Computed properties of TiIrCu4 (F-43m)

TiIrCu4 was built from TiAgCu4 (F-43m) by replacing Ag by Ir.

How was it computed?
Our DFT code relaxed the cell in r2SCAN, with our DFT code's soft PAW datasets, plane waves to 500 eV, Gaussian smearing of 0.1 eV. A copy was also relaxed with the hybrid HSE06 (our DFT code).

Computing times, on virtual CPUs of a shared AMD EPYC server
Method | k-points | One run
r2SCAN (our DFT code) | 10×10×10 | 46 s on 1 CPU
r2SCAN+rVV10 (VASP) | 10×10×10 | not given
r2SCAN-L (VASP) | 10×10×10 | not given
HSE06 (our DFT code) | 8×8×8 | 48 s on 6 CPUs
HSE12 (our DFT code) | 8×8×8 | 52 s on 6 CPUs
PBEsol+DMFT (w2dynamics) | 16×16×16 | not given
One run is the wall time to compute the 6-atom cell from scratch, at fixed geometry with those k-points, plus any analysis of its bands, orbitals and charges, which differs between methods. DMFT's k-points and times are for primitive cells, which can have fewer atoms, and one run covers its bands and all the iterations of its loop.

The plasma energy is the unscreened one, from the bands' slopes on the Fermi surface, which was sampled on a fine grid of its own, and not on the k-mesh. It is not the plasmon's energy, which is shifted by transitions between bands. Among metals that have been measured, Drude fits to optical data mostly come within 10% of such values for simple and noble metals. They are up to about 40% lower for transition metals and their compounds, and lower still for strongly correlated ones. Spin-orbit coupling can matter with Ir: in tests on metals with 5d elements, it lowered the plasma energy by 5% typically and 17% at most. The resistivity is only the part that phonons cause in a perfect, ordered crystal, by the Boltzmann equation with harmonic phonons and no thermal expansion. In tests, half of 74 compounds measured 1.1 to 2 times r2SCAN's value, or 1.2 to 2.1 times PBEsol's, in part from their defects. A quarter measured more, carbides often several times as much, and a few about a third less than was computed. Spin-orbit coupling is left out, and can matter with Ir: in tests with Ta, W, Re, Ir and Pt, leaving it out put the resistivity 4 to 36% low. HSE06 tends to make a metal's bands too wide and its moments too large, so a GGA is often nearer to measurement.

Where are the atoms?
The crystal is cubic, F-43m (No. 216), with a = 6.684 Å. Its sites are Ti 4a (0, 0, 0); Cu 16e (0.125, 0.125, 0.625); Ir 4c (1/4, 1/4, 1/4).

What does the calculation predict?
Property | Method and value
Formation energy (eV/atom) | r2SCAN gives −0.191, HSE06 gives −0.132
Volume per atom (Å³) | r2SCAN gives 12.44, HSE06 gives 12.61
Resistivity from phonons at 300 K (mean over directions), in μΩ cm | r2SCAN gives 46.1
Drude plasma energy (mean over directions), in eV | r2SCAN gives 3.21

It has no band gap in r2SCAN. It has none in HSE06 or HSE12 either. Dynamical mean-field theory (PBEsol+DMFT in w2dynamics; U = 3.7 eV and J = 0.57 eV on Ti d) describes the paramagnet at 600 K. Such results depend on U and J. The paramagnet is a Fermi liquid. It has a mass enhancement of 1.1 and no large unscreened d moment.

What is known of its stability?
At 0 K, r2SCAN finds no imaginary vibration in a supercell of 162 atoms.